Crystal record: ZrWMoS6 (Cm)

The starting structure is that of MoS2 (R3m), with 1/3 of the Mo replaced by W and 1/3 of the Mo replaced by Zr in one ordered arrangement.

How was it computed?
The geometry is from HSE06+D3 (VASP, 450 eV cutoff) under symmetry constraints. Single-point runs followed with rMS-RPBEl (VASP). Values from r2SCAN+D3(BJ) (our DFT code) and r2SCAN+rVV10 (our DFT code) follow a separate relaxation.

Computing times, on virtual CPUs of a shared AMD EPYC server
Method | k-points | One run
HSE06+D3 (VASP) | 4×4×4 | not given
r2SCAN+D3(BJ) (our DFT code) | 10×10×10 | 2 min on 4 CPUs
r2SCAN+rVV10 (our DFT code) | 10×10×10 | 2.1 min on 2 CPUs
rMS-RPBEl (VASP) | 10×10×10 | not given
One run is the wall time to compute the 9-atom cell from scratch, at fixed geometry with those k-points, plus any analysis of its bands, orbitals and charges, which differs between methods. Semilocal runs correct the energies, forces and stresses of HSE06+D3 (VASP) for a coarse k-mesh, and a single run's time leaves them out.

Spin-orbit coupling is left out of the properties listed below, though the crystal holds W. The formation energy's elemental references include the S8 molecule. HSE06+D3 (VASP): In tests on layered crystals, this functional mostly had a layer's own lattice within 1%, but put the layers 2 to 3% too far apart. rMS-RPBEl is a regularised meta-GGA “made simple”, meant for molecules on metals. rMS-RPBEl typically makes a semiconductor's gap 0.8 eV too narrow. The HSE06+D3 k-mesh is coarse, which can put its gap about 0.1 eV off.

Where are the atoms?
The crystal is monoclinic (Cm). Its primitive cell in POSCAR format:
ZrWMoS6
1.0
0 -3.262 0
-6.2938 1.631 -0.0884
-1.2298 1.631 -8.4638
S Zr Mo W
6 1 1 1
Direct
0.2148 0.255 0.1745
0.9883 0.7421 0.2345
0.8922 0.2414 0.5429
0.6792 0.759 0.5994
0.5577 0.2513 0.8641
0.3343 0.7474 0.9212
0.6599 0.9986 0.3212
0.993 0.9987 0.9873
0.3447 0.0005 0.689

What does the calculation predict?
Method | Band gap (eV) | Formation energy (eV/atom) | Volume per atom (Å³)
HSE06+D3 | 0.68 | n/a | 19.27
r2SCAN+D3(BJ) | 0.18 | −1.170 | 19.21
r2SCAN+rVV10 | 0.18 | −1.167 | 19.36
rMS-RPBEl | 0.26 | n/a | n/a

In HSE06+D3 the gap is indirect; the conduction edge is mainly W d and Mo d.